Relaxed structures: ZnSiN2

In ZnSiN2 at 3 GPa, every Zn atom was replaced by Mg or Cd. Each began in the structure of ZnSiN2, and the atoms and the lattice relaxed at 3 GPa within its symmetry.

MgSiN2 (P3m1), at 3 GPa, relaxed in PBE (VASP):
{"group": "P3m1", "cell": {"a": 3.089, "c": 5.265}, "sites": [["Mg", "1c", "2/3", "1/3", 0.9885], ["N", "1a", 0, 0, 0.8377], ["N", "1c", "2/3", "1/3", 0.3978], ["Si", "1a", 0, 0, 0.526]]}

CdSiN2 (P3m1), at 3 GPa, relaxed in PBE (VASP):
{"group": "P3m1", "cell": {"a": 3.128, "c": 5.774}, "sites": [["Cd", "1c", "2/3", "1/3", 0.0124], ["N", "1a", 0, 0, 0.8054], ["N", "1c", "2/3", "1/3", 0.4092], ["Si", "1a", 0, 0, 0.523]]}
